Relaxed structures: Ta2O5

The amount of N in Ta2O5 was varied, by putting it in place of one O atom (site 3 of 3) in cells of 28 and 14 atoms. In each cell the atoms and the lattice relaxed.

N substituting for O (site 3 of 3) in Ta2O5 (Pmmn), 5% N, spin-polarized, relaxed in PBE (VASP):
{"group": "Amm2", "cell": {"a": 13.212, "b": 7.729, "c": 7.806}, "sites": [["N", "2b", 0.5, 0, 0.7537], ["O", "2b", 0.5, 0, 0.2523], ["O", "4c", 0.1814, 0, 0.7488], ["O", "4c", 0.1867, 0, 0.2503], ["O", "4c", 0.3565, 0, 0.0025], ["O", "4c", 0.3568, 0, 0.5039], ["O", "4d", 0, 0.2438, 0.2489], ["O", "8f", 0.1478, 0.2493, 0.9977], ["O", "8f", 0.3127, 0.2483, 0.2514], ["Ta", "4c", 0.3525, 0, 0.757], ["Ta", "4c", 0.3547, 0, 0.2572], ["Ta", "8f", 0.1449, 0.2494, 0.2401]]}

N substituting for O (site 3 of 3) in Ta2O5 (Pmmn), 10% N, spin-polarized, relaxed in PBE (VASP):
14
Lattice="0 -3.8618 0 -3.9056 0 0 0 0 -13.2788" pbc="T T T"
Ta -3.843 0 -11.364
O -1.94 0 -11.318
O -3.904 -1.931 -10.853
O -0.012 0 -9.146
Ta -0.033 -1.931 -8.588
O -1.975 -1.931 -8.51
N -0.022 -1.931 -6.639
O -1.975 -1.931 -4.769
Ta -0.033 -1.931 -4.691
O -0.012 0 -4.133
O -3.904 -1.931 -2.426
O -1.94 0 -1.96
Ta -3.843 0 -1.915
O -3.901 0 0
